Relaxed structures: Sc2CrPt9

In Sc2CrPt9, one Sc atom in 4 was replaced by Mn or Ta. All runs used one cell of 24 atoms, in which the atoms and the lattice relaxed.

Mn substituting for Sc in Sc2CrPt9 (P4/mmm), 1 in 4, spin-polarized, relaxed in r2SCAN:
{"group": "I4mm", "cell": {"a": 5.571, "c": 23.693}, "sites": [["Cr", "2a", 0, 0, 0.0003], ["Cr", "2a", 0, 0, 0.5018], ["Mn", "2a", 0, 0, 0.1648], ["Pt", "4b", 0, 0.5, 0.0003], ["Pt", "4b", 0, 0.5, 0.1658], ["Pt", "4b", 0, 0.5, 0.334], ["Pt", "8c", 0.2487, 0.2487, 0.2492], ["Pt", "8c", 0.2494, 0.2494, 0.082], ["Pt", "8c", 0.2498, 0.2498, 0.4188], ["Sc", "2a", 0, 0, 0.3343], ["Sc", "2a", 0, 0, 0.6659], ["Sc", "2a", 0, 0, 0.8329]]}

Mn substituting for Sc in Sc2CrPt9 (P4/mmm), 1 in 4, spin-polarized, relaxed in PBEsol:
{"group": "I4mm", "cell": {"a": 5.525, "c": 23.504}, "sites": [["Cr", "2a", 0, 0, 0.0003], ["Cr", "2a", 0, 0, 0.502], ["Mn", "2a", 0, 0, 0.1648], ["Pt", "4b", 0, 0.5, 0.0004], ["Pt", "4b", 0, 0.5, 0.1654], ["Pt", "4b", 0, 0.5, 0.3343], ["Pt", "8c", 0.2483, 0.2483, 0.2489], ["Pt", "8c", 0.2491, 0.2491, 0.0813], ["Pt", "8c", 0.2499, 0.2499, 0.4197], ["Sc", "2a", 0, 0, 0.3339], ["Sc", "2a", 0, 0, 0.6663], ["Sc", "2a", 0, 0, 0.8326]]}

Ta substituting for Sc in Sc2CrPt9 (P4/mmm), 1 in 4, spin-polarized, relaxed in r2SCAN:
{"group": "I4mm", "cell": {"a": 5.587, "c": 23.733}, "sites": [["Cr", "2a", 0, 0, 0.4998], ["Cr", "2a", 0, 0, 0.9992], ["Pt", "4b", 0, 0.5, 0.0005], ["Pt", "4b", 0, 0.5, 0.1659], ["Pt", "4b", 0, 0.5, 0.3334], ["Pt", "8c", 0.2478, 0.2478, 0.083], ["Pt", "8c", 0.248, 0.248, 0.2487], ["Pt", "8c", 0.2499, 0.2499, 0.4183], ["Sc", "2a", 0, 0, 0.3349], ["Sc", "2a", 0, 0, 0.6656], ["Sc", "2a", 0, 0, 0.8355], ["Ta", "2a", 0, 0, 0.1651]]}

Ta substituting for Sc in Sc2CrPt9 (P4/mmm), 1 in 4, spin-polarized, relaxed in PBEsol:
{"group": "I4mm", "cell": {"a": 5.546, "c": 23.579}, "sites": [["Cr", "2a", 0, 0, 0.4995], ["Cr", "2a", 0, 0, 0.999], ["Pt", "4b", 0, 0.5, 0.0005], ["Pt", "4b", 0, 0.5, 0.1655], ["Pt", "4b", 0, 0.5, 0.3339], ["Pt", "8c", 0.2479, 0.2479, 0.0821], ["Pt", "8c", 0.2483, 0.2483, 0.2488], ["Pt", "8c", 0.25, 0.25, 0.4192], ["Sc", "2a", 0, 0, 0.3346], ["Sc", "2a", 0, 0, 0.6657], ["Sc", "2a", 0, 0, 0.8353], ["Ta", "2a", 0, 0, 0.1655]]}
